Computed properties of Ce2Al2GeSi (Imm2)

This crystal was derived from La2Al2GeSi (Imm2; itself made from LaAlSi by substitution) by replacing La by Ce.

We optimised the atoms and lattice with plane-wave PBEsol in VASP, keeping the symmetry. For comparison we relaxed it with the machine-learned potential PET-OMat-S.

Computing times, on virtual CPUs of a shared server
Method | k-points | One run
PBEsol (VASP) | 9×9×9 | 4.2 min on 4 CPUs
PET-OMat-S | n/a | under 1 s on 1 CPU
One run is the wall time to compute the 6-atom cell from scratch, at fixed geometry with those k-points, plus any analysis of its bands, orbitals and charges, which differs between methods.

The density of states is a broadened average over interpolated bands, and can be 20% or more from the value at the Fermi level itself. PBEsol: The 4f electrons are frozen in the core as in Lu3+, so there are no 4f levels or moments. Bulk Ce2Al2GeSi was computed with parallel spins. At its relaxed geometry under PBEsol, one antiparallel start ends about 15 meV per magnetic atom higher, and no other order was tried.

The crystal is orthorhombic (Imm2). Its primitive cell in extended XYZ format, in Å:
6
Lattice="0 -4.1631 0 -4.1687 0 0 2.0843 -2.0815 -7.3079" pbc="T T T"
Al 0 -4.163 -0.634
Al 0 -2.082 -4.246
Si 0 -4.163 -3.04
Ge 0 -2.082 -6.685
Ce -2.084 -4.163 -5.461
Ce -2.084 -2.082 -1.858

At 0 K, PET-OMat-S finds no imaginary vibration in a supercell of 24 atoms.

Property | Method and value
Formation energy (eV/atom) | PBEsol gives −0.570, PET-OMat-S gives −0.593
Spin moment per atom (μB) | PBEsol gives 0.29
Volume per atom (Å³) | PBEsol gives 21.14, PET-OMat-S gives 21.82
Bulk modulus (GPa) | PET-OMat-S gives 75
Density of states at E_F (states/eV per atom) | PBEsol gives 2.04

It has no band gap in PBEsol, and the states at the Fermi level are mainly Ce f.

A sample of this composition has been made, with a cell that fits I41md (Mayoh et al., 2026).